Relaxed structures: Ge2SeTe

Biaxial strain was applied to a sheet of Ge2SeTe in its plane. Positive strain is tensile. Only the atoms relaxed in the strained cells.

A sheet of Ge2SeTe, +1.5% biaxial strain in its plane, relaxed in r2SCAN+rVV10 (VASP):
8
Lattice="4.093 0 0 0 4.4175 0 0 0 21.7907" pbc="T T F"
Se 3.07 2.009 6.522
Ge 1.023 3.682 6.551
Ge 3.07 1.68 9.028
Te 1.023 4.18 9.258
Te 3.07 1.914 12.533
Ge 1.023 4.414 12.763
Ge 3.07 2.411 15.24
Se 1.023 4.085 15.269

A sheet of Ge2SeTe, +1.5% biaxial strain in its plane, relaxed in rev-vdW-DF2 (Quantum ESPRESSO):
8
Lattice="4.1353 0 0 0 4.3764 0 0 0 21.7907" pbc="T T F"
Se 3.101 1.993 6.51
Ge 1.034 3.687 6.572
Ge 3.101 1.716 9.056
Te 1.034 4.14 9.315
Te 3.101 1.897 12.476
Ge 1.034 4.321 12.735
Ge 3.101 2.35 15.219
Se 1.034 4.044 15.281

A sheet of Ge2SeTe, +1.5% biaxial strain in its plane, relaxed in LDA (GPAW):
8
Lattice="4.06 0 0 0 4.1859 0 0 0 21.7907" pbc="T T F"
Se 3.045 1.852 6.623
Ge 1.015 3.554 6.712
Ge 3.045 1.661 9.149
Te 1.015 3.901 9.426
Te 3.045 1.873 12.365
Ge 1.015 4.113 12.642
Ge 3.045 2.22 15.079
Se 1.015 3.922 15.167

A sheet of Ge2SeTe, +3% biaxial strain in its plane, relaxed in r2SCAN+rVV10 (VASP):
8
Lattice="4.1535 0 0 0 4.4828 0 0 0 21.7907" pbc="T T F"
Se 3.115 2.069 6.524
Ge 1.038 3.729 6.534
Ge 3.115 1.702 9.019
Te 1.038 4.276 9.223
Te 3.115 1.907 12.567
Ge 1.038 4.482 12.771
Ge 3.115 2.455 15.257
Se 1.038 4.115 15.266

A sheet of Ge2SeTe, +3% biaxial strain in its plane, relaxed in rev-vdW-DF2 (Quantum ESPRESSO):
8
Lattice="4.1964 0 0 0 4.4411 0 0 0 21.7907" pbc="T T F"
Se 3.147 2.039 6.513
Ge 1.049 3.717 6.559
Ge 3.147 1.721 9.047
Te 1.049 4.219 9.285
Te 3.147 1.907 12.506
Ge 1.049 4.405 12.744
Ge 3.147 2.409 15.232
Se 1.049 4.087 15.278

A sheet of Ge2SeTe, +3% biaxial strain in its plane, relaxed in LDA (GPAW):
8
Lattice="4.12 0 0 0 4.2477 0 0 0 21.7907" pbc="T T F"
Se 3.09 1.893 6.626
Ge 1.03 3.573 6.705
Ge 3.09 1.663 9.142
Te 1.03 3.968 9.403
Te 3.09 1.891 12.387
Ge 1.03 4.196 12.649
Ge 3.09 2.286 15.086
Se 1.03 3.966 15.165

A sheet of Ge2SeTe, +6% biaxial strain in its plane, relaxed in r2SCAN+rVV10 (VASP):
8
Lattice="4.2745 0 0 0 4.6134 0 0 0 21.7907" pbc="T T F"
Se 3.206 2.136 6.541
Ge 1.069 3.766 6.513
Ge 3.206 1.683 9.009
Te 1.069 4.411 9.164
Te 3.206 1.953 12.627
Ge 1.069 0.067 12.781
Se 1.069 4.228 15.25
Ge 3.206 2.598 15.278

A sheet of Ge2SeTe, +6% biaxial strain in its plane, relaxed in rev-vdW-DF2 (Quantum ESPRESSO):
8
Lattice="4.3186 0 0 0 4.5704 0 0 0 21.7907" pbc="T T F"
Se 3.239 2.122 6.527
Ge 1.08 3.764 6.537
Ge 3.239 1.717 9.034
Te 1.08 4.37 9.226
Te 3.239 1.935 12.565
Ge 1.08 0.017 12.756
Ge 3.239 2.541 15.254
Se 1.08 4.183 15.263

A sheet of Ge2SeTe, +6% biaxial strain in its plane, relaxed in LDA (GPAW):
8
Lattice="4.24 0 0 0 4.3714 0 0 0 21.7907" pbc="T T F"
Se 3.18 1.974 6.635
Ge 1.06 3.613 6.693
Ge 3.18 1.658 9.128
Te 1.06 4.108 9.359
Te 3.18 1.922 12.432
Ge 1.06 0.001 12.662
Ge 3.18 2.417 15.098
Se 1.06 4.057 15.155
